Relaxed structures: TaW2N3

Films of TaW2N3 with (10-10) faces were cut to different thicknesses. Each has the bulk's composition, and bare surfaces. Indices refer to the conventional cell of the ordered crystal (P-62c). On the hexagonal axes of the simpler crystal in which Ta and W aren't told apart, (10-10) is of the type {11-20}. The in-plane lattice was held at the bulk's, and all atoms relaxed.

The (10-10) surface of TaW2N3 (P-62c), 4.3 Å film, relaxed in PBE (Quantum ESPRESSO):
12
Lattice="5.0253 0 0 0 5.777 0 0 0 15.8999" pbc="T T F"
N 4.15 0.008 6.604
Ta 2.595 1.444 6.592
N 4.15 2.88 6.604
W 2.634 4.333 6.721
N 1.586 0 7.95
N 1.586 2.889 7.95
W 4.988 4.333 7.931
W 4.988 1.444 7.969
W 2.634 1.444 9.179
N 4.15 2.897 9.296
Ta 2.595 4.333 9.308
N 4.15 5.769 9.296

The (10-10) surface of TaW2N3 (P-62c), 8.7 Å film, relaxed in PBE (Quantum ESPRESSO):
24
Lattice="5.0253 0 0 0 5.777 0 0 0 20.2498" pbc="T T F"
N 4.14 0.01 6.614
Ta 2.584 1.444 6.582
N 4.14 2.878 6.614
W 2.645 4.333 6.675
W 5 1.444 7.884
W 0.005 4.333 7.871
N 1.649 0.006 7.95
N 1.649 2.883 7.95
W 2.498 1.444 9.4
N 4.183 2.891 9.407
Ta 2.504 4.333 9.417
N 4.183 5.775 9.407
N 1.67 0.002 10.843
Ta 5.016 1.444 10.833
N 1.67 2.886 10.843
W 5.01 4.333 10.85
N 4.161 2.894 12.299
N 4.161 5.771 12.299
W 2.518 1.444 12.379
W 2.488 4.333 12.366
W 0.132 1.444 13.575
N 1.627 2.899 13.635
N 1.627 5.767 13.635
Ta 0.071 4.333 13.668

The (10-10) surface of TaW2N3 (P-62c), 13.0 Å film, relaxed in PBE (Quantum ESPRESSO):
36
Lattice="5.0253 0 0 0 5.777 0 0 0 24.5997" pbc="T T F"
N 4.148 0.015 6.612
Ta 2.588 1.444 6.569
N 4.148 2.874 6.612
W 2.653 4.333 6.674
N 1.645 0.009 7.936
W 5.002 1.444 7.893
N 1.645 2.88 7.936
W 0 4.333 7.877
N 4.185 0.007 9.417
W 2.499 1.444 9.362
N 4.185 2.882 9.417
Ta 2.503 4.333 9.397
N 1.672 0.004 10.845
Ta 5.02 1.444 10.841
N 1.672 2.885 10.845
W 0.01 4.333 10.832
N 4.178 0 12.3
W 2.502 1.444 12.31
N 4.178 2.889 12.3
W 2.502 4.333 12.289
W 0.01 1.444 13.768
N 1.672 2.892 13.754
Ta 5.02 4.333 13.759
N 1.672 5.773 13.754
Ta 2.503 1.444 15.203
N 4.185 2.896 15.183
W 2.499 4.333 15.238
N 4.185 5.77 15.183
W 0 1.444 16.723
N 1.645 2.897 16.664
W 5.002 4.333 16.707
N 1.645 5.768 16.664
W 2.653 1.444 17.926
N 4.148 2.903 17.987
Ta 2.588 4.333 18.031
N 4.148 5.762 17.987
